Crystal record: RbCs2P (Fm-3m)

This crystal was derived from RbK2P (Fm-3m) by replacing K by Cs.

The geometry is from r2SCAN (VASP, 450 eV cutoff) under symmetry constraints. Values from PBEsol (Quantum ESPRESSO), the machine-learned potential MACE-MPA-0 and r2SCAN+D3(BJ) (GPAW) follow a separate relaxation.

Computing times, on virtual CPUs of a shared Intel Xeon server
Method | k-points | One run
r2SCAN (VASP) | 6×6×6 | not given
PBEsol (Quantum ESPRESSO) | 6×6×6 | 2.1 min on 1 CPU
r2SCAN+D3(BJ) (GPAW) | 6×6×6 | not given
HSE06 (Quantum ESPRESSO) | 4×4×4 | 4.2 min on 8 CPUs
MACE-MPA-0 | n/a | under 1 s on 1 CPU
One run is the wall time to compute the 4-atom cell from scratch, at fixed geometry with those k-points, plus any analysis of its bands, orbitals and charges, which differs between methods.

A machine-learned potential finds that this structure, once disturbed, distorts and gains at least 56 meV per atom. The formation energy's elemental references include orthorhombic P.

The crystal is cubic (Fm-3m). Its primitive cell in POSCAR format:
RbCs2P
1.0
0 4.304 4.304
4.304 0 4.304
4.304 4.304 0
P Cs Rb
1 2 1
Direct
0.5 0.5 0.5
0.25 0.25 0.25
0.75 0.75 0.75
0 0 0

Property | r2SCAN | PBEsol | MACE-MPA-0 | r2SCAN+D3(BJ)
Band gap (eV) | 1.03 | 0.66 | n/a | 1.17
Formation energy (eV/atom) | −0.212 | −0.120 | −0.041 | n/a
Volume per atom (Å³) | 39.86 | 37.47 | 39.91 | 38.68
Bulk modulus (GPa) | n/a | 14 | n/a | n/a
Harmonic-mean electron mass (m_e) | 0.209 | 0.182 | n/a | n/a
Harmonic-mean hole mass (m_e) | 0.98 | 0.80 | n/a | n/a

In r2SCAN the gap is indirect; the valence edge is mainly P p; the conduction edge is mainly P s, Cs s and Rb s. LDA in the program ABINIT disagrees on the band gap, giving 0.28 eV.

At 0 K, PBEsol finds no imaginary vibration at the zone centre, though MACE-MPA-0 finds almost no stiffness against one strain.